Relaxed structures: Ta2NbIr

In Ta2NbIr, every Ir atom was replaced by Rh, Pd or Pt. Each began in the structure of Ta2NbIr, and the atoms and the lattice relaxed within its symmetry.

Ta2NbIr (P4/mmm), relaxed in PBEsol (our DFT code):
{"group": "P4/mmm", "cell": {"a": 4.482, "c": 3.288}, "sites": [["Ir", "1c", 0.5, 0.5, 0], ["Nb", "1a", 0, 0, 0], ["Ta", "2e", 0, 0.5, 0.5]]}

Ta2NbIr (P4/mmm), relaxed in r2SCAN-L (VASP):
{"group": "P4/mmm", "cell": {"a": 4.527, "c": 3.319}, "sites": [["Ir", "1c", 0.5, 0.5, 0], ["Nb", "1a", 0, 0, 0], ["Ta", "2e", 0, 0.5, 0.5]]}

Ta2NbIr (P4/mmm), relaxed in r2SCAN+SOC (our DFT code):
{"group": "P4/mmm", "cell": {"a": 4.509, "c": 3.307}, "sites": [["Ir", "1c", 0.5, 0.5, 0], ["Nb", "1a", 0, 0, 0], ["Ta", "2e", 0, 0.5, 0.5]]}

Ta2NbIr (P4/mmm), relaxed in HSE06 (our DFT code):
{"group": "P4/mmm", "cell": {"a": 4.537, "c": 3.243}, "sites": [["Ir", "1c", 0.5, 0.5, 0], ["Nb", "1a", 0, 0, 0], ["Ta", "2e", 0, 0.5, 0.5]]}

Ta2NbIr (P4/mmm), relaxed in vdW-DF-cx (SIESTA):
{"group": "P4/mmm", "cell": {"a": 4.491, "c": 3.298}, "sites": [["Ir", "1c", 0.5, 0.5, 0], ["Nb", "1a", 0, 0, 0], ["Ta", "2e", 0, 0.5, 0.5]]}

Ta2NbRh (P4/mmm), relaxed in PBEsol (our DFT code):
{"group": "P4/mmm", "cell": {"a": 4.488, "c": 3.262}, "sites": [["Nb", "1a", 0, 0, 0], ["Rh", "1c", 0.5, 0.5, 0], ["Ta", "2e", 0, 0.5, 0.5]]}

Ta2NbRh (P4/mmm), relaxed in r2SCAN-L (VASP):
{"group": "P4/mmm", "cell": {"a": 4.533, "c": 3.297}, "sites": [["Nb", "1a", 0, 0, 0], ["Rh", "1c", 0.5, 0.5, 0], ["Ta", "2e", 0, 0.5, 0.5]]}

Ta2NbRh (P4/mmm), relaxed in r2SCAN+SOC (our DFT code):
{"group": "P4/mmm", "cell": {"a": 4.514, "c": 3.284}, "sites": [["Nb", "1a", 0, 0, 0], ["Rh", "1c", 0.5, 0.5, 0], ["Ta", "2e", 0, 0.5, 0.5]]}

Ta2NbRh (P4/mmm), relaxed in HSE06 (our DFT code):
{"group": "P4/mmm", "cell": {"a": 4.52, "c": 3.253}, "sites": [["Nb", "1a", 0, 0, 0], ["Rh", "1c", 0.5, 0.5, 0], ["Ta", "2e", 0, 0.5, 0.5]]}

Ta2NbRh (P4/mmm), relaxed in vdW-DF-cx (SIESTA):
{"group": "P4/mmm", "cell": {"a": 4.499, "c": 3.271}, "sites": [["Nb", "1a", 0, 0, 0], ["Rh", "1c", 0.5, 0.5, 0], ["Ta", "2e", 0, 0.5, 0.5]]}

Ta2NbPd (P4/mmm), unstable to distortion according to a learned potential, relaxed in PBEsol (our DFT code):
{"group": "P4/mmm", "cell": {"a": 4.488, "c": 3.322}, "sites": [["Nb", "1a", 0, 0, 0], ["Pd", "1c", 0.5, 0.5, 0], ["Ta", "2e", 0, 0.5, 0.5]]}

Ta2NbPd (P4/mmm), unstable to distortion according to a learned potential, relaxed in r2SCAN-L (VASP):
{"group": "P4/mmm", "cell": {"a": 4.539, "c": 3.352}, "sites": [["Nb", "1a", 0, 0, 0], ["Pd", "1c", 0.5, 0.5, 0], ["Ta", "2e", 0, 0.5, 0.5]]}

Ta2NbPd (P4/mmm), unstable to distortion according to a learned potential, relaxed in r2SCAN+SOC (our DFT code):
{"group": "P4/mmm", "cell": {"a": 4.517, "c": 3.343}, "sites": [["Nb", "1a", 0, 0, 0], ["Pd", "1c", 0.5, 0.5, 0], ["Ta", "2e", 0, 0.5, 0.5]]}

Ta2NbPd (P4/mmm), unstable to distortion according to a learned potential, relaxed in HSE06 (our DFT code):
{"group": "P4/mmm", "cell": {"a": 4.526, "c": 3.317}, "sites": [["Nb", "1a", 0, 0, 0], ["Pd", "1c", 0.5, 0.5, 0], ["Ta", "2e", 0, 0.5, 0.5]]}

Ta2NbPd (P4/mmm), unstable to distortion according to a learned potential, relaxed in vdW-DF-cx (SIESTA):
{"group": "P4/mmm", "cell": {"a": 4.498, "c": 3.326}, "sites": [["Nb", "1a", 0, 0, 0], ["Pd", "1c", 0.5, 0.5, 0], ["Ta", "2e", 0, 0.5, 0.5]]}

Ta2NbPt (P4/mmm), unstable to distortion according to a learned potential, relaxed in PBEsol (our DFT code):
{"group": "P4/mmm", "cell": {"a": 4.419, "c": 3.436}, "sites": [["Nb", "1a", 0, 0, 0], ["Pt", "1c", 0.5, 0.5, 0], ["Ta", "2e", 0, 0.5, 0.5]]}

Ta2NbPt (P4/mmm), unstable to distortion according to a learned potential, relaxed in r2SCAN-L (VASP):
{"group": "P4/mmm", "cell": {"a": 4.47, "c": 3.46}, "sites": [["Nb", "1a", 0, 0, 0], ["Pt", "1c", 0.5, 0.5, 0], ["Ta", "2e", 0, 0.5, 0.5]]}

Ta2NbPt (P4/mmm), unstable to distortion according to a learned potential, relaxed in r2SCAN+SOC (our DFT code):
{"group": "P4/mmm", "cell": {"a": 4.444, "c": 3.457}, "sites": [["Nb", "1a", 0, 0, 0], ["Pt", "1c", 0.5, 0.5, 0], ["Ta", "2e", 0, 0.5, 0.5]]}

Ta2NbPt (P4/mmm), unstable to distortion according to a learned potential, relaxed in HSE06 (our DFT code):
{"group": "P4/mmm", "cell": {"a": 4.48, "c": 3.389}, "sites": [["Nb", "1a", 0, 0, 0], ["Pt", "1c", 0.5, 0.5, 0], ["Ta", "2e", 0, 0.5, 0.5]]}

Ta2NbPt (P4/mmm), unstable to distortion according to a learned potential, relaxed in vdW-DF-cx (SIESTA):
{"group": "P4/mmm", "cell": {"a": 4.436, "c": 3.435}, "sites": [["Nb", "1a", 0, 0, 0], ["Pt", "1c", 0.5, 0.5, 0], ["Ta", "2e", 0, 0.5, 0.5]]}
